Relaxed structures: CdZnSeTe

One point defect at a time was put into CdZnSeTe: Zn vacancy; Cd vacancy; Te vacancy. The perfect cell has 36 atoms. Its lattice was held, and the atoms relaxed.

A neutral Zn vacancy in CdZnSeTe (P3m1), 36-atom cell, relaxed in PBEsol (GPAW):
{"group": "R3m", "cell": {"a": 12.846, "c": 21.071}, "sites": [["Cd", "9b", 0.1048, 0.2095, 0.1062], ["Cd", "9b", 0.1094, 0.5547, 0.4429], ["Cd", "9b", 0.1099, 0.555, 0.1073], ["Se", "3a", 0, 0, 0.0522], ["Se", "3a", 0, 0, 0.3987], ["Se", "3a", 0, 0, 0.7321], ["Se", "18c", 0.0008, 0.332, 0.065], ["Te", "9b", 0.1044, 0.2087, 0.9084], ["Te", "9b", 0.1103, 0.5552, 0.2405], ["Te", "9b", 0.111, 0.2221, 0.24], ["Zn", "3a", 0, 0, 0.2828], ["Zn", "3a", 0, 0, 0.6168], ["Zn", "18c", 0.0025, 0.3299, 0.9487]]}

A neutral Cd vacancy in CdZnSeTe (P3m1), 36-atom cell, relaxed in PBEsol (GPAW):
{"group": "R3m", "cell": {"a": 12.846, "c": 21.071}, "sites": [["Cd", "3a", 0, 0, 0.2184], ["Cd", "3a", 0, 0, 0.5507], ["Cd", "18c", 0.0099, 0.3381, 0.5492], ["Se", "9b", 0.2021, 0.1011, 0.8455], ["Se", "9b", 0.2214, 0.4428, 0.1758], ["Se", "9b", 0.2219, 0.4438, 0.8431], ["Te", "3a", 0, 0, 0.0067], ["Te", "3a", 0, 0, 0.3517], ["Te", "3a", 0, 0, 0.6842], ["Te", "18c", 0.0003, 0.3354, 0.3508], ["Zn", "9b", 0.2121, 0.1061, 0.0608], ["Zn", "9b", 0.2213, 0.4426, 0.0599], ["Zn", "9b", 0.2221, 0.4442, 0.3991]]}

A neutral Te vacancy in CdZnSeTe (P3m1), 36-atom cell, relaxed in PBEsol (GPAW):
35
Lattice="0 -7.4166 7.0237 -6.423 -3.7083 -7.0237 6.423 -3.7083 -7.0237" pbc="T T T"
Zn 0.07 -9.893 -10.764
Zn -1.733 -6.443 -10.745
Zn 2.135 -6.16 -10.68
Cd -4.287 -4.54 -8.027
Cd 0.024 -12.296 -6.916
Cd 2.135 -8.648 -6.947
Cd -0.092 -5.043 -6.879
Cd 4.363 -5.043 -6.878
Cd -2.233 -8.603 -6.786
Se -2.393 -6.051 -6.194
Se -0.026 -9.827 -6.003
Se 2.136 -6.17 -6.032
Zn -2.222 -6.184 -3.74
Zn -0.42 -2.734 -3.721
Zn -0.034 -9.821 -3.564
Zn 4.305 -9.821 -3.564
Zn 2.135 -6.19 -3.601
Zn -4.287 -10.274 -3.124
Te 0.022 -12.312 -2.674
Te -2.191 -8.63 -2.699
Te -4.288 -4.909 -2.719
Te 2.135 -8.647 -2.642
Te -0.031 -5.035 -2.646
Te 4.302 -5.035 -2.646
Cd -2.176 -8.587 0.107
Cd 2.135 -8.581 0.162
Cd 0.081 -4.894 0.238
Se 0.241 -2.343 0.83
Se -4.287 -9.909 0.937
Se -0.022 -9.916 0.966
Se 4.293 -9.917 0.967
Se -2.126 -6.118 1.021
Se 2.135 -6.242 1.297
Te -2.174 -8.604 4.35
Te 0.039 -4.922 4.325
